Ta3MoW2N6 (P3)

Ta3MoW2N6 was modelled from TaMoN2 (P-6; itself made from TaN by substitution) by replacing 66.7% of the Mo by W in an ordered pattern.

Method
Structure relaxed by PBEsol in the program VASP. Relaxed separately: the machine-learned potential PET-OMat-S.

Computing times, on virtual CPUs of a shared server
Method | k-points | One run
PBEsol (VASP) | 7×7×6 | 2.8 min on 4 CPUs
PET-OMat-S | n/a | under 1 s on 1 CPU
One run is the wall time to compute the 12-atom cell from scratch, at fixed geometry with those k-points, plus any analysis of its bands, orbitals and charges, which differs between methods.

The density of states is a broadened average over interpolated bands, and can be 20% or more from the value at the Fermi level itself. A review of the runs doubts the density of states, as the average over energy may be far from the value at the Fermi level itself, and can even change the other way.

Structure
The crystal is trigonal (P3). Its primitive cell in POSCAR format:
Ta3MoW2N6
1.0
2.5757 4.4613 0
2.5757 -4.4613 0
0 0 -5.7563
N Mo W Ta
6 1 2 3
Direct
0.3898 0.9985 0.7474
0.6087 0.6102 0.7474
0.0015 0.3913 0.7474
0.3872 0.9984 0.253
0.6112 0.6128 0.253
0.0016 0.3888 0.253
0 0 0.7178
0 0 0.2783
0.3333 0.6667 0.5012
0.3333 0.6667 0.9999
0.6667 0.3333 0.0002
0.6667 0.3333 0.5013

Properties
Formation energy (eV/atom): PBEsol gives −0.864, PET-OMat-S gives −0.784
Volume per atom (Å³): PBEsol gives 11.02, PET-OMat-S gives 11.22
Bulk modulus (GPa): PET-OMat-S gives 336
Density of states within 0.4 eV of E_F (states/eV per atom): PBEsol gives 0.44

It has no band gap in PBEsol, and the states at the Fermi level are mainly W d, Mo d and Ta d.

Stability
At 0 K, PET-OMat-S finds no imaginary vibration in a supercell of 48 atoms.